Relaxed structures: Sn2Si3Ge5

In Sn2Si3Ge5, one Si atom in 9 (site 1 of 2) was replaced by Al, Sb or Bi. All runs used one cell of 30 atoms, in which the atoms and the lattice relaxed.

Al substituting for Si (site 1 of 2) in Sn2Si3Ge5 (Cm), 1 in 9, relaxed in r2SCAN:
30
Lattice="-4.0854 0 -5.8008 -8.1294 0 5.7715 2.0427 10.2329 2.9004" pbc="T T T"
Ge -4.079 2.096 -4.546
Sn -6.102 2.142 -2.906
Sn -2.083 2.123 -2.899
Si -2.053 6.092 -2.866
Ge -2.036 8.137 -1.646
Ge -10.126 0 -1.377
Ge -6.104 0 -1.372
Ge -2.086 0 -1.383
Ge -2.025 4.242 -1.334
Ge -6.115 4.272 -1.337
Si -8.131 0 -0.045
Si -4.086 0 -0.048
Al -0.022 0 -0.029
Si -8.151 4.103 0.012
Si -4.072 4.108 0.004
Si -0.011 4.141 0.035
Sn -4.06 8.091 -0.006
Sn -0.04 8.11 0.002
Ge -4.05 2.043 1.249
Ge -8.137 2.035 1.268
Ge -8.14 5.969 1.552
Ge -4.073 5.961 1.564
Ge 0.018 5.991 1.567
Sn -6.084 2.117 2.887
Si -6.108 6.13 2.912
Si -2.03 6.125 2.905
Ge -2.007 8.19 4.15
Ge -6.095 8.198 4.168
Ge -6.097 4.264 4.452
Sn -4.041 8.116 5.788

Al substituting for Si (site 1 of 2) in Sn2Si3Ge5 (Cm), 1 in 9, relaxed in PBEsol:
30
Lattice="-4.0776 0 -5.7908 -8.112 0 5.7603 2.0388 10.2177 2.8954" pbc="T T T"
Ge -4.072 2.092 -4.542
Sn -6.089 2.146 -2.898
Sn -2.08 2.127 -2.892
Si -2.05 6.083 -2.863
Ge -2.033 8.126 -1.647
Ge -10.105 0 -1.377
Ge -6.092 0 -1.373
Ge -2.083 0 -1.386
Ge -2.021 4.241 -1.329
Ge -6.104 4.273 -1.331
Si -4.078 0 -0.05
Si -8.112 0 -0.046
Al -0.023 0 -0.033
Si -8.135 4.094 0.012
Si -4.064 4.1 0.002
Si -0.011 4.135 0.032
Sn -4.05 8.072 -0.003
Sn -0.042 8.091 0.003
Ge -4.039 2.039 1.245
Ge -8.12 2.03 1.266
Ge -4.065 5.945 1.564
Ge -8.123 5.955 1.551
Ge 0.018 5.977 1.566
Sn -6.068 2.12 2.883
Si -6.096 6.124 2.907
Si -2.025 6.118 2.898
Ge -2.001 8.179 4.14
Ge -6.081 8.188 4.161
Ge -6.084 4.263 4.446
Sn -4.029 8.097 5.779

Sb substituting for Si (site 1 of 2) in Sn2Si3Ge5 (Cm), 1 in 9, relaxed in r2SCAN:
30
Lattice="-4.1643 0 -5.8217 -8.2629 0 5.775 2.0822 10.2635 2.9108" pbc="T T T"
Ge -4.174 2.238 -4.431
Sn -6.282 2.155 -2.899
Ge -10.161 0 -1.505
Ge -2.267 0 -1.466
Ge -2.092 8.026 -1.52
Ge -6.213 0 -1.372
Ge -6.225 4.3 -1.335
Ge -2.07 4.286 -1.313
Si -8.239 0 -0.042
Si -4.198 0 -0.024
Si -8.284 4.132 -0.011
Si -4.148 4.133 -0.016
Sn -4.199 8.108 0.012
Ge -8.266 2.053 1.244
Ge -4.13 2.068 1.242
Ge -8.264 5.973 1.559
Ge -4.143 5.964 1.576
Ge 0.012 5.978 1.597
Sn -6.19 2.179 2.846
Sn -10.322 2.179 2.855
Si -10.342 6.08 2.853
Si -6.202 6.132 2.9
Si -2.066 6.13 2.895
Ge -6.184 8.21 4.154
Ge -2.048 8.196 4.153
Ge -6.182 4.29 4.47
Sb -8.262 0 5.741
Si -8.26 4.183 5.764
Sn -8.24 8.085 5.766
Sn -4.108 8.085 5.757

Sb substituting for Si (site 1 of 2) in Sn2Si3Ge5 (Cm), 1 in 9, relaxed in PBEsol:
30
Lattice="-4.1553 0 -5.8181 -8.2217 0 5.7549 2.0777 10.2611 2.909" pbc="T T T"
Ge -4.163 2.242 -4.429
Sn -6.266 2.162 -2.896
Ge -10.127 0 -1.526
Ge -2.251 0 -1.473
Ge -2.085 8.019 -1.52
Ge -6.186 0 -1.384
Ge -6.199 4.306 -1.339
Ge -2.062 4.293 -1.31
Si -8.21 0 -0.054
Si -4.18 0 -0.026
Si -8.252 4.129 -0.024
Si -4.132 4.131 -0.021
Sn -4.189 8.099 0.013
Ge -8.23 2.053 1.224
Ge -4.11 2.067 1.231
Ge -8.225 5.965 1.546
Ge -4.121 5.955 1.57
Ge 0.016 5.968 1.599
Sn -10.275 2.189 2.842
Sn -6.167 2.188 2.834
Si -10.296 6.078 2.832
Si -6.174 6.132 2.885
Si -2.055 6.13 2.888
Ge -6.153 8.208 4.133
Ge -2.032 8.194 4.14
Ge -6.148 4.296 4.455
Sb -8.224 0 5.729
Si -8.219 4.183 5.741
Sn -4.09 8.073 5.743
Sn -8.197 8.073 5.751

Bi substituting for Si (site 1 of 2) in Sn2Si3Ge5 (Cm), 1 in 9, relaxed in r2SCAN:
30
Lattice="-4.1674 0 -5.8349 -8.2726 0 5.7909 2.0837 10.295 2.9174" pbc="T T T"
Ge -4.18 2.308 -4.411
Sn -6.291 2.169 -2.898
Ge -10.112 0 -1.543
Ge -2.326 0 -1.508
Ge -2.096 7.987 -1.494
Ge -6.22 0 -1.377
Ge -6.239 4.314 -1.333
Ge -2.063 4.288 -1.313
Si -8.238 0 -0.047
Si -4.21 0 -0.03
Si -8.297 4.146 0.001
Si -4.15 4.149 -0.017
Sn -4.207 8.126 0.019
Ge -4.13 2.078 1.235
Ge -8.277 2.056 1.251
Ge -8.275 5.996 1.566
Ge -4.155 5.981 1.585
Ge 0.02 6.007 1.605
Sn -6.187 2.187 2.845
Sn -10.339 2.188 2.868
Si -10.352 6.076 2.87
Si -6.213 6.149 2.919
Si -2.066 6.146 2.901
Ge -6.194 8.239 4.168
Ge -2.046 8.217 4.153
Ge -6.192 4.299 4.484
Bi -8.274 0 5.756
Si -8.269 4.219 5.788
Sn -8.255 8.107 5.785
Sn -4.104 8.109 5.762

Bi substituting for Si (site 1 of 2) in Sn2Si3Ge5 (Cm), 1 in 9, relaxed in PBEsol:
30
Lattice="-4.1603 0 -5.8311 -8.2373 0 5.7719 2.0802 10.287 2.9155" pbc="T T T"
Ge -4.173 2.31 -4.407
Sn -6.282 2.175 -2.893
Ge -10.087 0 -1.564
Ge -2.311 0 -1.513
Ge -2.093 7.977 -1.491
Ge -6.196 0 -1.388
Ge -6.216 4.32 -1.335
Ge -2.058 4.294 -1.308
Si -8.214 0 -0.057
Si -4.196 0 -0.03
Si -8.268 4.143 -0.012
Si -4.138 4.146 -0.022
Sn -4.202 8.112 0.022
Ge -8.246 2.056 1.231
Ge -4.11 2.077 1.224
Ge -8.242 5.986 1.555
Ge -4.136 5.967 1.581
Ge 0.022 5.993 1.608
Sn -6.167 2.195 2.831
Si -10.313 6.071 2.847
Sn -10.294 2.198 2.854
Si -6.188 6.144 2.904
Si -2.058 6.141 2.893
Ge -6.166 8.231 4.146
Ge -2.03 8.21 4.14
Ge -6.161 4.301 4.47
Bi -8.239 0 5.748
Sn -4.087 8.092 5.747
Si -8.233 4.216 5.763
Sn -8.214 8.089 5.769
